Relaxed structures: TiSiC2

One point defect at a time was put into TiSiC2: Si-on-C antisite (next to 3 Si and 1 Ti); H interstitial. The perfect cell has 32 atoms. Its lattice was held, and the atoms relaxed.

A neutral Si-on-C antisite (next to 3 Si and 1 Ti) in TiSiC2 (P63mc), 32-atom cell, relaxed in PBE (Quantum ESPRESSO):
{"group": "P3m1", "cell": {"a": 6.474, "c": 10.41}, "sites": [["C", "1a", 0, 0, 0.0222], ["C", "1b", "1/3", "2/3", 0.2445], ["C", "1c", "2/3", "1/3", 0.7497], ["C", "3d", 0.0026, 0.5013, 0.0073], ["C", "3d", 0.1641, 0.3281, 0.7499], ["C", "3d", 0.3531, 0.1765, 0.2396], ["C", "3d", 0.5, 0.0001, 0.5212], ["Si", "1a", 0, 0, 0.4749], ["Si", "1b", "1/3", "2/3", 0.0625], ["Si", "1c", "2/3", "1/3", 0.5707], ["Si", "3d", 0.1772, 0.3543, 0.5713], ["Si", "3d", 0.3476, 0.1738, 0.0596], ["Ti", "1a", 0, 0, 0.239], ["Ti", "1a", 0, 0, 0.8165], ["Ti", "3d", 0.0003, 0.5002, 0.8062], ["Ti", "3d", 0.0013, 0.5006, 0.3156]]}

A neutral H interstitial in TiSiC2 (P63mc), 32-atom cell, spin-polarized, relaxed in PBE (Quantum ESPRESSO):
{"group": "P3m1", "cell": {"a": 6.474, "c": 10.41}, "sites": [["C", "1a", 0, 0, 0.247], ["C", "1b", "1/3", "2/3", 0.7495], ["C", "1c", "2/3", "1/3", 0.0294], ["C", "1c", "2/3", "1/3", 0.5279], ["C", "3d", 0.0134, 0.5067, 0.2462], ["C", "3d", 0.1659, 0.3318, 0.0122], ["C", "3d", 0.1661, 0.3321, 0.5213], ["C", "3d", 0.3395, 0.1697, 0.7527], ["H", "1c", "2/3", "1/3", 0.4224], ["Si", "1a", 0, 0, 0.0667], ["Si", "1b", "1/3", "2/3", 0.5692], ["Si", "3d", 0.017, 0.5085, 0.0639], ["Si", "3d", 0.3302, 0.1651, 0.5738], ["Ti", "1c", "2/3", "1/3", 0.2316], ["Ti", "1c", "2/3", "1/3", 0.8223], ["Ti", "3d", 0.1657, 0.3314, 0.3168], ["Ti", "3d", 0.1671, 0.3342, 0.8091]]}
